Relaxed structures from a DFT study of interstitial As in MgAl2O4 (Fd-3m)

They can include metastable forms and reference structures, such as a clean host or a free molecule. Learned potentials proposed many of the starting structures, and made any amorphous part.

A periodic cell (Al24AsMg12O48, charge -1), relaxed in r2SCAN:
85
Lattice="-8.0847 -4.0424 4.0424 -4.0424 4.0424 8.0847 -4.0424 8.0847 -4.0424" pbc="T T T"
Al -4.104 6.17 -2.082
O -5.987 6.233 -1.896
O -9.984 3.968 -0.147
O -4.162 6.184 -0.123
O -5.947 7.997 -0.082
Al -2.135 2.058 0.023
Al -8.064 4.061 -0.028
Al -6.045 6.065 0.021
O -6.128 4.07 0.106
O -7.948 5.949 0.109
O -4.307 1.814 0.316
Mg -6.415 1.591 0.396
Mg -11.13 5.04 0.992
Mg -7.068 9.071 1.062
As -7.74 0.331 1.942
O -2.195 1.929 1.905
O -10.333 1.969 1.871
O -7.955 4.16 1.915
O -6.137 5.967 1.941
O -3.937 0.078 1.987
Al -8.073 6.061 2.027
Al -10.103 8.065 2.045
Al -2.069 0.023 2.059
Al -4.099 1.987 2.121
O -4.155 3.876 2.129
O -12.285 4.002 2.138
Al -6.046 4.075 2.081
O -10.006 6.143 2.119
O -8.229 7.961 2.108
O -5.983 2.187 2.274
Mg -5.116 -0.991 3.05
Mg -9.033 2.899 2.975
Mg -4.995 7.11 3.265
O -8.291 -1.96 3.877
O -8.21 6.194 3.912
O -10.022 7.951 3.919
O -10.035 -0.078 3.973
O -4.138 2.13 3.998
O -5.907 3.992 4.012
Al -3.978 4.026 4.014
Al -10.078 6.025 4.031
Al -8.149 8.185 3.967
O -6.346 8.337 3.994
Al -6.053 2.046 4.137
Al -12.12 4.023 4.067
O -10.179 4.11 4.129
O -8.048 10.142 4.092
Al -8.128 0.031 4.174
O -11.969 5.92 4.164
O -6.123 0.123 4.271
O -7.923 1.978 4.281
Mg -11.171 1.039 5.112
Mg -7.132 5.075 5.058
Mg -11.065 9.095 5.071
O -8.143 8.39 5.841
O -3.903 4.178 5.932
O -7.964 0.07 6.001
O -6.146 1.908 6.028
Al -10.062 3.957 6.017
O -11.997 4.118 5.962
O -10.174 5.91 6.01
Al -12.106 6.045 6.046
Al -14.051 8.026 6.008
Al -8.03 2.031 6.103
O -9.899 2.065 6.108
O -14.016 6.186 6.134
O -12.174 7.964 6.136
Al -6.318 8.067 6.057
O -8.151 3.896 6.181
O -6.911 6.311 6.481
Mg -8.817 7.022 6.929
Mg -5.107 3.151 7.049
Mg -9.065 -1.093 7.071
O -9.937 3.833 7.861
O -12.235 6.251 7.882
O -11.8 1.757 7.952
Al -10.023 1.952 8.007
O -8.137 2.095 7.98
Al -8.109 4.001 8.104
Al -14.167 6.105 8.058
O -10.132 0.005 8.187
O -6.248 4.211 8.209
O -13.057 3.017 9.47
O -10.052 1.789 9.956
Al -11.847 1.943 10.138

A periodic cell (Al24AsMg12O48, charge +1), relaxed in r2SCAN:
85
Lattice="-8.0847 -4.0424 4.0424 -4.0424 4.0424 8.0847 -4.0424 8.0847 -4.0424" pbc="T T T"
Al -4.008 6.071 -1.982
Al -6.034 8.089 -1.964
O -5.886 6.189 -1.901
O -4.088 6.193 -0.09
O -5.922 7.965 -0.07
Al -2.048 2.076 -0.011
O -9.937 3.893 0.012
Al -7.9 3.977 0.013
O -7.803 5.912 -0.016
Al -5.955 6.059 -0.006
O -3.889 1.885 0.124
O -6.029 4.138 0.122
Mg -11.906 4.394 0.295
Mg -7.018 1.02 1.059
As -9.889 5.735 1.055
Mg -7.041 9.073 1.063
O -3.868 0.094 1.917
O -10.2 1.902 1.91
O -2.097 1.906 1.926
O -7.76 4.06 1.921
O -6.056 5.949 1.935
Al -5.921 4.002 2.029
O -8.203 -0.09 2.103
Al -3.967 2.003 2.064
Al -7.854 5.993 2.109
O -8.278 7.935 2.13
O -5.85 2.103 2.152
O -12.203 3.941 2.152
O -4.062 3.91 2.165
O -10.802 6.431 2.422
Mg -5.039 -0.977 3.021
Mg -9.111 3.114 2.983
Mg -4.986 7.071 3.098
O -8.298 -1.852 3.889
O -10.044 -0.076 3.895
O -8.263 6.172 3.912
Al -8.132 0.057 4.025
Al -6.071 2.039 4.022
O -4.122 2.124 4
O -5.882 3.941 3.962
O -9.999 8.087 3.992
Al -8.12 8.11 4.044
O -7.991 1.984 4.085
Al -3.976 4.02 4.067
Al -12.105 4.068 4.08
Al -10.196 6.119 4.146
O -6.209 8.195 4.122
O -6.208 0.149 4.169
O -10.214 4.213 4.174
O -7.956 10.123 4.154
O -12.118 5.939 4.335
Mg -7.081 5.053 5.026
Mg -11.074 1.03 5.086
Mg -11.137 9.153 5.14
O -8.123 0.278 5.903
O -6.26 1.94 5.901
O -7.973 8.22 5.92
Al -8.155 2.097 6.013
O -11.991 4.141 6.023
O -10.209 5.98 6.011
Al -6.214 0.129 6.142
Al -10.108 4.078 6.107
O -3.881 4.165 6.131
Al -12.138 6.034 6.14
O -5.982 6.194 6.129
Al -14.076 8.086 6.052
Al -6.073 8.088 6.053
O -10.018 2.196 6.2
O -8.185 3.973 6.19
O -12.209 7.958 6.236
O -14.047 6.191 6.26
Mg -8.951 -1.061 7.035
Mg -5.151 2.914 6.959
Mg -9.009 7.058 7.068
O -8.161 2.16 7.977
O -9.965 3.942 8.018
O -12.194 6.146 8.017
Al -10.069 2.022 8.1
Al -8.062 4.043 8.102
Al -14.104 6.027 8.125
O -10.167 0.082 8.22
O -11.985 1.871 8.238
O -6.023 4.157 8.197
O -10.18 1.906 9.995
Al -12.124 2.069 10.101

A periodic cell (Al24AsMg12O48, charge +1), relaxed in r2SCAN:
85
Lattice="-8.0847 -4.0424 4.0424 -4.0424 4.0424 8.0847 -4.0424 8.0847 -4.0424" pbc="T T T"
Al -4.067 6.016 -2.044
Al -6.021 8.099 -2.027
O -5.917 6.207 -1.916
Al -2.056 1.965 -0.076
O -4.114 6.193 -0.117
O -5.887 8.009 -0.129
Al -7.997 4.065 0
Al -6.004 6.104 -0.003
O -3.894 1.869 0.089
O -9.946 3.936 0.069
O -6.112 4.194 0.118
O -7.923 5.982 0.119
Mg -11.215 5.185 0.892
Mg -7.04 1.029 1.011
Mg -6.984 9.097 1.043
O -3.87 0.132 1.944
O -10.317 1.863 1.859
O -2.045 1.898 1.884
O -6.093 6.021 1.896
Al -3.913 2.062 1.982
O -5.767 2.209 2.027
Al -5.834 4.152 1.993
O -7.89 4.259 1.961
Al -8.013 6.138 2.019
O -12.081 3.941 2.125
O -3.964 3.991 2.101
O -9.972 6.083 2.109
O -8.215 8.001 2.082
O -8.211 -0.097 2.152
Mg -9.856 3.703 2.289
Mg -5.022 -0.944 3.069
As -7.895 2.387 3.081
Mg -4.971 7.077 3.063
O -8.26 -1.906 3.871
O -10.105 -0.25 3.871
O -4.001 2.166 3.938
O -5.732 4.056 3.907
O -8.174 6.196 3.906
O -9.998 7.972 3.898
Al -3.892 4.118 4.033
Al -8.088 8.089 4.022
Al -8.214 -0.103 4.11
O -6.247 0.182 4.137
Al -5.802 2.118 4.099
Al -12.092 4.055 4.086
Al -10.083 6.082 4.075
O -6.169 8.178 4.117
O -7.993 9.977 4.104
O -10.188 4.182 4.154
O -11.993 5.969 4.19
O -8.781 1.693 4.45
Mg -10.904 1.124 4.976
Mg -7.065 5.005 4.99
Mg -11.075 9.087 5.078
O -6.226 1.94 5.915
O -8.012 8.164 5.91
O -7.958 0.033 5.994
O -11.983 4.181 5.983
O -3.87 4.159 5.994
O -10.181 5.969 5.975
Al -6.099 8.049 6.038
Al -6.084 0.006 6.053
Al -10.076 4.054 6.106
Al -12.086 6.081 6.093
O -5.949 6.13 6.101
Al -14.109 8.113 6.113
Al -8.149 2.003 6.172
O -8.178 3.908 6.176
O -14.006 6.216 6.214
O -12.211 8.006 6.224
O -10.062 2.183 6.364
Mg -5.049 3.027 7.045
Mg -9.099 -1.028 7.133
Mg -9.05 7.064 7.106
O -8.153 2.138 8.034
O -9.933 3.976 8.047
O -12.199 6.196 7.984
Al -8.055 4.041 8.116
Al -14.139 6.018 8.075
Al -10.069 2.08 8.187
O -6.134 4.13 8.195
O -10.13 0.149 8.265
O -11.944 1.961 8.256
O -10.189 1.932 10.09
Al -12.133 2.025 10.091

A periodic cell (Al24AsMg12O48, charge +1), relaxed in r2SCAN:
85
Lattice="-8.0847 -4.0424 4.0424 -4.0424 4.0424 8.0847 -4.0424 8.0847 -4.0424" pbc="T T T"
Al -5.953 7.966 -2.023
O -5.773 6.045 -1.851
Al -3.958 5.999 -1.943
O -9.986 4.055 -0.105
O -5.944 7.961 -0.113
Al -1.95 1.997 0.009
Al -8.05 4.059 0.012
Al -6.035 6.055 0.016
O -4.101 6.182 -0.032
O -6.161 4.149 0.146
O -7.953 5.973 0.121
O -3.855 1.86 0.156
Mg -7.141 1.027 0.988
Mg -7.075 9.111 0.988
Mg -11.174 4.952 1.164
O -3.617 -0.69 1.676
O -2.076 1.838 1.942
O -10.16 1.908 1.944
O -8.009 4.231 1.924
O -6.168 5.988 1.924
Al -10.061 -0.015 2.035
Al -6.108 4.102 2.045
Al -8.058 6.115 2.034
O -9.988 6.23 2.049
Al -3.878 2.235 2.077
O -4.153 4.001 2.129
Al -10.086 8.164 2.098
O -8.182 -0.114 2.154
O -6.194 2.271 2.197
O -12.206 3.862 2.211
O -8.178 8.029 2.167
As -5.021 0.224 2.262
Mg -9.055 3.068 3.044
Mg -5.035 7.1 3.018
Mg -5.729 -1.723 3.671
O -8.009 -1.9 3.942
O -8.207 6.216 3.931
O -9.95 -0.153 3.983
O -4.152 2.269 4.002
O -5.948 4.04 3.951
O -10.003 8.018 3.969
Al -8.072 0.036 4.051
Al -6.08 2.164 4.095
Al -12.104 4.036 4.098
Al -4.045 4.122 4.067
O -10.192 4.195 4.149
Al -10.096 6.108 4.067
Al -8.065 8.107 4.075
O -6.105 0.18 4.239
O -7.982 1.92 4.173
O -11.994 5.96 4.158
O -6.135 8.196 4.173
O -7.919 10.004 4.199
Mg -11.062 1.029 5.064
Mg -7.063 5.141 5.055
Mg -11.155 9.236 5.129
O -7.952 0.104 5.926
O -3.923 4.166 5.945
Al -8.103 2.007 6.018
O -6.178 1.967 5.965
Al -10.074 4.083 6.049
O -11.988 4.196 5.987
O -10.186 5.98 5.976
O -7.894 8.146 5.996
O -8.156 3.954 6.114
Al -12.102 6.097 6.068
O -10.003 2.189 6.158
O -14.038 6.187 6.186
O -5.891 6.162 6.212
O -12.229 7.982 6.172
Mg -9.04 -1 7.082
Mg -4.959 2.997 7.052
Mg -9.06 7.069 7.126
O -8.182 2.06 7.823
Al -7.921 3.96 7.928
O -9.896 3.969 7.99
O -12.256 6.216 7.978
O -10.216 0.105 8.136
Al -10.065 2.018 8.062
Al -14.13 6.066 8.098
O -11.987 1.961 8.184
O -6.037 4.155 8.153
O -10.213 1.808 9.946
Al -10.097 -0.035 10.052
Al -12.098 2.017 10.073

A periodic cell (Al24AsMg12O48, charge +3), relaxed in r2SCAN:
85
Lattice="-8.0847 -4.0424 4.0424 -4.0424 4.0424 8.0847 -4.0424 8.0847 -4.0424" pbc="T T T"
Al -4.05 6.098 -2.015
O -5.979 6.234 -1.887
Al -2.051 2.028 -0.056
O -9.987 3.985 -0.073
O -4.191 6.248 -0.101
O -3.969 1.909 0.048
Al -8.085 4.049 0.018
Al -6.052 6.022 -0.014
O -6.037 8.093 -0.031
O -7.971 5.96 0.131
O -6.153 4.183 0.151
Mg -7.082 1.018 1.023
Mg -11.142 5.094 1.013
Al -2.011 0.023 1.894
O -3.968 0.123 1.889
O -10.23 1.918 1.91
O -2.191 1.905 1.869
Al -4.08 2.098 1.872
O -7.953 4.186 1.949
O -6.175 6.114 1.925
Al -6.063 4.062 2.041
Mg -6.137 8.416 1.97
O -8.218 -0.119 2.112
O -5.957 2.149 2.148
O -12.276 3.984 2.149
O -4.167 3.952 2.148
Al -8.116 6.029 2.052
O -9.991 6.233 2.124
O -8.133 8.083 2.077
Mg -5.165 -1.15 2.946
Mg -9.134 3.062 3.021
Mg -4.901 6.915 3.205
O -8.23 -1.905 3.926
O -10.05 -0.111 3.908
O -4.155 2.136 3.944
O -5.955 3.949 3.936
O -8.208 6.245 3.916
O -9.996 8.026 3.912
Al -8.17 -0.001 4.025
Al -6.235 2.093 4.024
Al -12.081 4.098 4.02
O -6.171 8.217 4.035
O -6.224 0.12 4.134
O -8.061 1.913 4.134
Al -4.015 4.04 4.088
Al -10.12 6.1 4.055
Al -8.124 8.141 4.106
As -3.884 0.424 4.212
O -10.236 4.18 4.167
O -12.013 5.982 4.163
O -7.985 10.026 4.176
Mg -11.139 1.027 5.031
Mg -7.116 5.067 5.048
Mg -11.133 9.135 5.048
O -8.053 0.109 5.939
O -6.232 1.903 5.912
O -3.95 4.113 5.973
O -12.158 4.174 5.972
O -10.236 5.959 5.96
O -7.982 8.223 5.954
Al -6.211 0.021 6.091
Al -8.158 2.026 6.052
O -8.237 3.93 6.139
Al -10.129 4.051 6.08
Al -12.096 6.161 6.086
O -5.97 6.188 6.127
Al -6.07 8.092 6.058
O -10.06 2.147 6.177
O -14.009 6.221 6.221
O -12.219 8.027 6.202
Mg -5.077 2.993 7.04
Mg -9.148 -1.05 7.07
Mg -9.123 7.101 7.055
O -8.219 2.138 7.961
O -10.034 3.923 7.975
Al -8.121 4.04 8.017
O -12.225 6.213 8.007
Al -10.098 1.98 8.086
O -6.209 4.151 8.138
Al -14.146 6.16 8.134
O -10.214 0.07 8.196
O -11.964 1.823 8.265
O -10.256 1.843 9.975
Al -10.127 -0.024 10.103
Al -12.146 1.981 10.132

A periodic cell (Al24AsMg12O48, charge +5), relaxed in r2SCAN:
85
Lattice="-8.0847 -4.0424 4.0424 -4.0424 4.0424 8.0847 -4.0424 8.0847 -4.0424" pbc="T T T"
Al -3.991 6.016 -1.963
Al -6.06 8.078 -1.982
O -5.891 6.2 -1.889
O -10.22 3.968 -0.163
O -4.075 6.252 -0.127
O -5.858 8.027 -0.129
Al -2.033 2.028 -0.006
Al -6.001 6.095 0.009
O -3.888 1.843 0.078
Al -7.941 4.085 0.066
O -6.107 4.177 0.096
O -7.944 5.957 0.109
Mg -7.076 1.034 1.001
Mg -7.06 9.122 0.973
Mg -10.975 5.35 1.139
O -12.188 3.941 1.808
O -3.883 0.068 1.861
O -10.172 1.913 1.907
O -2.105 1.869 1.871
O -7.951 4.191 1.923
O -6.129 5.959 1.913
Al -4.028 2 1.983
Al -6.039 4.056 2.004
Al -8.028 6.155 2.016
O -8.18 -0.172 2.102
O -5.94 2.154 2.111
O -4.125 3.934 2.1
O -8.15 8.054 2.104
O -9.898 6.292 2.193
Mg -4.991 -1.003 3.028
Mg -9.081 3.055 3.036
Mg -5.007 7.05 3.043
O -8.198 -2.108 3.881
O -9.97 -0.174 3.882
O -4.143 2.129 3.888
Al -4.053 3.998 3.926
O -8.208 6.315 3.882
O -9.986 8.056 3.941
Al -8.077 0.005 4.015
Al -6.076 1.933 3.974
Al -8.093 8.163 3.996
Al -8.253 11.789 3.98
O -6.186 0.047 4.104
O -7.987 1.876 4.106
O -5.934 3.932 4.056
Al -12.073 4.071 4.144
Al -10.077 6.157 4.057
O -6.132 8.202 4.137
O -7.917 10.065 4.136
O -10.183 4.207 4.154
O -11.988 5.976 4.174
Mg -7.231 5.206 4.886
Mg -11.077 1.003 4.995
Mg -11.055 9.194 5.025
O -7.989 0.044 5.909
O -6.209 1.868 5.881
O -7.929 8.206 5.935
Al -8.113 1.929 6.017
Al -10.065 4.06 6.046
O -11.986 4.185 6.008
O -10.173 5.986 5.968
Al -6.051 8.073 6.04
Al -6.019 0.058 6.073
O -9.99 2.131 6.149
Mg -5.948 3.691 6.146
O -3.923 4.052 6.131
Al -12.033 6.048 6.08
O -5.942 6.009 6.133
As -14.108 8.074 6.061
O -8.064 3.914 6.151
O -14.013 6.262 6.164
O -12.303 8.057 6.194
Mg -9.073 -1.06 7.051
Mg -9.029 7.083 7.078
Al -10.101 2.057 8.015
O -8.229 2.111 7.952
O -9.995 3.93 7.963
O -12.236 6.27 7.97
Al -8.12 4.008 8.083
O -6.006 4.057 8.091
Al -14.068 5.989 8.144
O -11.975 1.82 8.22
O -10.213 0.034 8.291
O -10.201 1.804 10.022
Al -12.15 2.047 10.071

A periodic cell (Al52AsMg26O104, charge +5), relaxed in r2SCAN:
183
Lattice="12.1271 4.0424 0 4.0424 0 12.1271 0 -12.1271 4.0424" pbc="T T T"
Mg 9.088 1.023 1.022
O 1.927 -2.137 1.897
O 4.156 0.084 1.913
O 12.239 0.102 1.903
Al 2.009 -4.032 1.993
O 9.985 -2.235 1.973
Al 8.037 -1.977 2.014
Al 6.037 0.022 2.005
Al 12.126 2.023 2.026
O 4.072 -4.155 2.11
O 6.169 -2.067 2.114
O 7.979 -0.164 2.147
O 10.208 2.121 2.141
Mg 3.016 -1.009 3.045
Mg 11.166 -0.975 3.058
O 6.181 -8.2 3.939
O 3.936 -5.948 3.911
O 11.965 -5.878 3.931
O 2.131 -4.149 3.897
O 9.935 -4.129 3.902
O 7.959 -2.106 3.904
O 6.2 -0.161 3.907
O 12.013 2.128 3.928
Al 8.059 -8.108 4.025
Al 2.037 -6.06 4.037
Al 7.894 -4.399 3.993
Al 3.978 -4.066 4.047
Al 10.111 2.024 4.048
O 1.937 -7.976 4.133
O 9.989 -7.974 4.146
Al 10.136 -6.162 4.117
O 8.212 -6.13 4.14
O 6.112 -4.011 4.054
Al 12.248 -4.029 4.129
O 4.183 -2.186 4.128
Al 6.034 -1.999 4.057
Al 8.093 0.045 4.057
O 8.191 1.9 4.145
O 4.17 -10.219 4.166
O 12.218 -2.163 4.158
O 1.908 0.115 4.156
O 9.98 0.063 4.159
Mg 5.08 -7.057 5.039
Mg 5.061 1.007 5.029
Mg 13.149 1.032 5.046
Mg 1 -11.097 5.073
Mg 9.19 -2.729 5.233
O 8.203 -7.971 5.943
O 1.93 -6.173 5.936
O 7.993 -4.162 5.85
O 4.189 -3.965 5.911
O 5.976 -2.17 5.925
O 8.197 0.059 5.941
O 9.987 1.899 5.945
O 5.971 -10.234 5.963
O 10.002 -6.165 5.961
O 12.232 -3.925 5.963
Al 4.052 -10.1 6.068
Al 2.071 -8.081 6.085
Al 10.115 -8.119 6.089
Al 8.1 -6.132 6.128
Al 6.036 -4.053 6.111
Al 4.035 -2.015 6.068
Al 12.188 -1.979 6.116
Al 2.02 0 6.057
Al 10.145 0.044 6.107
Al 8.075 2.018 6.062
O 2.137 -9.98 6.166
O 3.959 -8.182 6.169
O 12.008 -8.193 6.167
O 6.209 -5.935 6.186
O 2.151 -1.913 6.162
O 3.946 -0.112 6.157
O 12.06 -0.081 6.186
O 10.329 -1.832 6.276
Mg 7.072 -9.093 7.074
Mg 3.036 -5.051 7.074
Mg 11.122 -5.047 7.107
Mg 7.034 -0.988 7.101
O 3.942 -9.993 7.967
O 2.147 -8.19 7.97
O 10.207 -8.192 7.979
O 8.016 -5.885 7.965
O 6.239 -4.119 7.954
O 3.946 -1.918 7.96
O 12.058 -1.893 8.016
O 10.244 -0.078 8.012
Al 2.028 -10.105 8.08
Al 4.061 -8.08 8.076
Al 12.126 -8.084 8.085
Al 6.064 -6.066 8.098
Al 10.151 -1.973 8.144
Al 4.026 -0.002 8.073
Al 12.159 0.019 8.107
Al 14.157 2.02 8.086
O 5.975 -7.956 8.191
O 4.168 -6.152 8.192
O 12.233 -6.167 8.201
Al 8.098 -4.02 8.206
O 9.981 -3.908 8.197
O 8.206 -2.132 8.171
O 5.913 0.136 8.202
O 14.066 0.11 8.204
O 12.26 1.913 8.207
Mg 9.098 -7.075 9.109
Mg 5.033 -3.046 9.098
Mg 13.161 -3.039 9.079
Mg 9.104 1.044 9.096
O 4.157 -7.962 9.989
O 12.227 -7.972 10
O 5.961 -6.162 9.991
O 14.025 -6.158 10
O 9.987 -2.128 10.036
O 4.106 0.135 10.008
O 12.264 0.102 10.017
O 14.052 1.903 10.001
Al 6.072 -8.087 10.097
Al 4.053 -6.068 10.098
Al 12.126 -6.083 10.084
Al 10.083 -4.023 10.102
O 8.194 -3.901 10.052
Al 8.046 -1.956 10.075
Al 6.043 0.016 10.096
Al 14.155 0.009 10.1
Al 12.139 2.01 10.113
O 6.165 -10.002 10.2
O 7.973 -8.203 10.205
O 10.2 -5.909 10.234
O 3.926 -4.171 10.24
O 11.994 -4.126 10.221
O 6.133 -1.884 10.177
O 14.252 -1.946 10.242
O 7.945 -0.062 10.183
O 10.231 2.125 10.232
Mg 3.075 -9.129 11.065
Mg 11.132 -9.132 11.107
Mg 7.064 -5.066 11.129
Mg 11.141 -1.002 11.119
Mg 15.153 3.007 11.119
O 7.871 -1.807 11.929
O 7.96 -10.015 12
O 6.161 -8.206 12.01
O 14.263 -8.187 12.012
O 3.901 -5.983 12.045
O 12.001 -5.928 12.014
Al 12.084 -4.071 12.033
O 6.122 -0.06 11.992
O 12.023 2.126 12.031
Al 6.059 -10.101 12.109
Al 8.079 -8.124 12.11
Al 10.078 -6.166 12.091
Al 4.045 -4.041 12.133
Al 6.006 -1.98 12.096
Al 14.158 -1.973 12.08
O 14.241 -0.134 12.054
Al 8.048 0.051 12.105
Al 10.117 2.013 12.129
O 9.997 -8.021 12.216
O 8.181 -6.207 12.221
O 10.209 -4.131 12.18
O 5.964 -3.924 12.235
O 4.136 -2.14 12.244
O 4.127 -10.187 12.271
O 14.019 -4.006 12.348
O 12.258 -2.208 12.291
O 9.998 0.072 12.252
Mg 8.906 -2.831 12.982
Mg 5.091 -7.057 13.107
Mg 13.085 -7.109 13.104
O 5.92 -10.176 14.048
O 8.188 -8.018 14.022
O 9.973 -6.234 14
Al 4.082 -10.154 14.143
Al 8.054 -6.158 14.125
Al 10.116 -8.108 14.153
O 6.184 -5.942 14.246
Mg 10.181 -4.397 14.243
As 14.148 -4.06 14.164
O 12.209 -4.027 14.233
O 12.029 -8.203 14.27
O 14.217 -5.88 14.256
O 15.952 -4.088 14.296
Mg 7.109 -9.125 15.164

A periodic cell (Al24AsMg12O48, charge +5), relaxed in r2SCAN:
85
Lattice="-8.0847 -4.0424 4.0424 -4.0424 4.0424 8.0847 -4.0424 8.0847 -4.0424" pbc="T T T"
Al -3.832 6.032 -2.036
Al -5.984 8.13 -1.982
O -6.332 6.157 -1.912
As -8.193 6.163 -1.769
O -9.986 3.909 -0.15
O -4.148 6.105 -0.188
O -5.912 7.911 -0.124
Al -8.09 3.997 0.045
O -8.004 5.965 -0.032
Al -2.052 2.043 0.071
O -6.191 4.134 0.117
Al -5.974 6.02 0.074
O -3.974 1.898 0.232
Mg -7.269 1.15 0.85
Mg -11.085 5.038 0.995
Mg -7.084 9.031 0.968
O -10.086 1.892 1.881
O -7.975 4.14 1.879
O -6.205 5.93 1.895
O -2.201 1.885 2.002
Al -10.043 8.007 2.022
O -4.042 -0.12 2.068
Al -10.085 -0.004 2.053
Al -4.047 2.167 2.096
O -12.236 3.838 2.091
Al -6.09 4.035 2.054
Al -8.082 6.045 2.101
O -9.95 6.094 2.127
O -8.134 7.919 2.132
O -8.058 -0.128 2.186
O -5.971 2.003 2.166
O -4.188 3.991 2.18
Mg -6.004 -0.063 2.42
Mg -9.05 3.032 3.057
Mg -5.078 6.998 3.062
O -9.855 7.809 3.882
O -8.232 -1.911 3.998
O -9.988 -0.097 3.974
O -4.17 2.158 3.976
O -5.974 3.92 3.967
Al -12.092 3.978 4.024
Al -10.051 5.967 4.037
O -8.132 6.09 3.96
Al -8.003 8.014 4.043
Al -4.073 4.062 4.105
Al -8.123 -0.007 4.185
O -7.978 1.912 4.21
Al -6.068 2.054 4.183
O -10.206 4.082 4.18
O -11.994 5.904 4.157
O -6.107 8.189 4.172
O -7.959 9.963 4.171
O -6.209 0.144 4.26
Mg -10.92 8.945 4.712
Mg -11.105 1.032 5.084
Mg -7.08 5.009 5.128
Al -8.083 2.005 6.03
O -12.004 4.027 5.963
O -3.925 4.204 6.034
Al -12.133 5.858 5.998
O -10.228 5.901 5.976
O -7.949 8.203 5.963
O -7.979 0.123 6.093
O -6.2 1.911 6.099
Al -10.101 4.007 6.081
O -13.997 6.171 6.09
Al -14.215 8.004 6.082
O -12.229 8.364 6.148
O -6 6.188 6.241
O -9.956 2.111 6.274
O -8.203 3.878 6.28
Mg -9.086 7.065 7.075
Mg -9.128 -1.031 7.153
Mg -5.042 3.059 7.156
O -12.257 6.251 7.789
Al -14.153 6.042 8.031
Al -10.18 2.02 8.09
O -10.018 3.932 8.139
Al -8.099 4.106 8.092
O -10.23 0.155 8.274
O -12.013 1.933 8.325
O -6.228 4.153 8.288
O -8.235 2.17 8.354
O -10.001 2.014 10.142
Al -12.264 2.003 10.199

A periodic cell (Al24AsMg12O48, charge +2, atomic moments summing to 0.7 μB), relaxed in r2SCAN:
85
Lattice="-8.0847 -4.0424 4.0424 -4.0424 4.0424 8.0847 -4.0424 8.0847 -4.0424" pbc="T T T"
Al -4.07 6.054 -2.041
Al -6.057 8.086 -1.998
O -5.918 6.165 -1.872
O -9.954 3.958 -0.139
Al -7.994 4.093 -0.122
O -3.99 6.177 -0.085
O -5.919 7.962 -0.077
Al -2.044 2.003 0.048
Al -6.015 6.071 0.019
O -6.1 4.173 0.125
O -7.917 5.988 0.104
O -3.938 1.918 0.165
Mg -11.135 5.101 1
Mg -7.046 9.112 1.013
Mg -7.107 1.012 1.055
Mg -3.235 4.893 1.204
O -7.84 4.261 1.835
O -3.923 0.087 1.945
O -10.222 1.846 1.925
O -6.097 5.966 1.914
O -2.14 1.908 1.953
Al -7.99 6.208 2.006
Al -10.082 8.117 2.048
Al -4.067 1.96 2.09
Al -6.021 4.01 2.079
O -9.946 6.225 2.146
O -8.211 -0.134 2.17
O -5.98 2.106 2.174
O -12.234 3.936 2.156
O -8.153 8.029 2.154
O -4.209 3.829 2.261
As -9.459 3.731 2.367
Mg -5.056 -1.014 3.051
Mg -5.02 7.09 3.064
O -8.167 6.18 3.926
O -8.241 -1.901 3.964
O -10.019 0.011 3.99
Mg -9.815 2.085 4.007
O -4.178 2.098 3.992
O -5.98 3.916 3.982
O -9.956 8.013 3.957
Al -8.026 -0.047 4.094
Al -6.08 2.011 4.08
Al -4.07 4.005 4.13
Al -12.155 4.091 4.08
Al -10.084 6.155 4.088
Al -8.059 8.102 4.057
O -6.156 0.09 4.189
O -7.948 1.854 4.237
O -10.221 4.168 4.245
O -11.981 5.97 4.163
O -6.15 8.204 4.159
O -7.937 10.013 4.165
Mg -11.09 9.134 5.047
Mg -7.103 5.03 5.085
O -7.949 0.088 6.008
O -6.159 1.916 6.004
O -3.925 4.15 5.999
O -12.005 4.18 5.982
O -10.197 5.977 5.977
O -7.957 8.194 5.957
Al -8.028 2.001 6.137
O -10.019 2.109 6.086
Al -12.105 6.084 6.07
O -12.201 7.994 6.136
Al -6.059 8.019 6.052
O -8.214 3.921 6.229
Al -10.105 4.088 6.159
O -14.005 6.186 6.159
O -5.982 6.169 6.226
Mg -9.091 -1.01 7.103
Mg -5.044 3.039 7.106
Mg -9.059 7.067 7.088
O -8.228 2.126 7.994
O -10.024 3.913 8.01
Al -14.129 6.053 8.022
O -12.216 6.22 7.991
Al -10.127 2.008 8.119
Al -8.089 4.042 8.124
O -10.231 0.108 8.202
O -12.027 1.891 8.213
O -6.179 4.136 8.23
O -10.222 1.908 10.025
Al -10.094 0.012 10.093
Al -12.133 2.01 10.131
